Relaxed structures: Sc2In3AlN6

In Sc2In3AlN6, every In atom was replaced by Ga or Y. Each began in the structure of Sc2In3AlN6, and the atoms and the lattice relaxed within its symmetry.

Sc2Y3AlN6 (P2/m), held on the lattice of Sc2In3AlN6, relaxed in PBE (VASP):
{"group": "P2/m", "cell": {"a": 5.585, "b": 3.22, "c": 7.883, "beta": 90.23}, "sites": [["Al", "1a", 0, 0, 0], ["N", "1c", 0, 0, 0.5], ["N", "1h", 0.5, 0.5, 0.5], ["N", "2m", 0.3127, 0, 0.8323], ["N", "2n", 0.1414, 0.5, 0.152], ["Sc", "2n", 0.1644, 0.5, 0.6704], ["Y", "1e", 0.5, 0.5, 0], ["Y", "2m", 0.3265, 0, 0.3289]]}
